Relaxed structures: MgSe

A uniaxial stress strained MgSe along [111]. Positive strain is tensile. The atoms and the rest of the lattice relaxed, so that the only stress is the imposed one.

MgSe (Fm-3m), relaxed in OFR2 (VASP):
{"group": "Fm-3m", "cell": {"a": 5.421}, "sites": [["Mg", "4a", 0, 0, 0], ["Se", "4b", 0, 0, 0.5]]}

MgSe (Fm-3m), -1.5% uniaxial strain along [111], relaxed in r2SCAN (our DFT code):
{"group": "R-3m", "cell": {"a": 3.882, "c": 9.336}, "sites": [["Mg", "3a", 0, 0, 0], ["Se", "3b", 0, 0, 0.5]]}

MgSe (Fm-3m), -1.5% uniaxial strain along [111], relaxed in OFR2 (VASP):
{"group": "R-3m", "cell": {"a": 3.847, "c": 9.249}, "sites": [["Mg", "3a", 0, 0, 0], ["Se", "3b", 0, 0, 0.5]]}

MgSe (Fm-3m), -3% uniaxial strain along [111], relaxed in r2SCAN (our DFT code):
{"group": "R-3m", "cell": {"a": 3.895, "c": 9.194}, "sites": [["Mg", "3a", 0, 0, 0], ["Se", "3b", 0, 0, 0.5]]}

MgSe (Fm-3m), -3% uniaxial strain along [111], relaxed in OFR2 (VASP):
{"group": "R-3m", "cell": {"a": 3.862, "c": 9.109}, "sites": [["Mg", "3a", 0, 0, 0], ["Se", "3b", 0, 0, 0.5]]}

MgSe (Fm-3m), -4.5% uniaxial strain along [111], relaxed in r2SCAN (our DFT code):
{"group": "R-3m", "cell": {"a": 3.91, "c": 9.052}, "sites": [["Mg", "3a", 0, 0, 0], ["Se", "3b", 0, 0, 0.5]]}

MgSe (Fm-3m), -4.5% uniaxial strain along [111], relaxed in PBEsol (VASP):
{"group": "R-3m", "cell": {"a": 3.897, "c": 9.011}, "sites": [["Mg", "3a", 0, 0, 0], ["Se", "3b", 0, 0, 0.5]]}

MgSe (Fm-3m), -4.5% uniaxial strain along [111], relaxed in LDA (Quantum ESPRESSO):
{"group": "R-3m", "cell": {"a": 3.858, "c": 8.921}, "sites": [["Mg", "3a", 0, 0, 0], ["Se", "3b", 0, 0, 0.5]]}

MgSe (Fm-3m), -4.5% uniaxial strain along [111], relaxed in OFR2 (VASP):
{"group": "R-3m", "cell": {"a": 3.877, "c": 8.968}, "sites": [["Mg", "3a", 0, 0, 0], ["Se", "3b", 0, 0, 0.5]]}

MgSe (Fm-3m), -4.5% uniaxial strain along [111], other dimensions held, relaxed in r2SCAN (our DFT code):
{"group": "R-3m", "cell": {"a": 3.869, "c": 9.052}, "sites": [["Mg", "3a", 0, 0, 0], ["Se", "3b", 0, 0, 0.5]]}

MgSe (Fm-3m), -4.5% uniaxial strain along [111], other dimensions held, relaxed in PBEsol (VASP):
{"group": "R-3m", "cell": {"a": 3.852, "c": 9.011}, "sites": [["Mg", "3a", 0, 0, 0], ["Se", "3b", 0, 0, 0.5]]}

MgSe (Fm-3m), -4.5% uniaxial strain along [111], other dimensions held, relaxed in OFR2 (VASP):
{"group": "R-3m", "cell": {"a": 3.834, "c": 8.968}, "sites": [["Mg", "3a", 0, 0, 0], ["Se", "3b", 0, 0, 0.5]]}
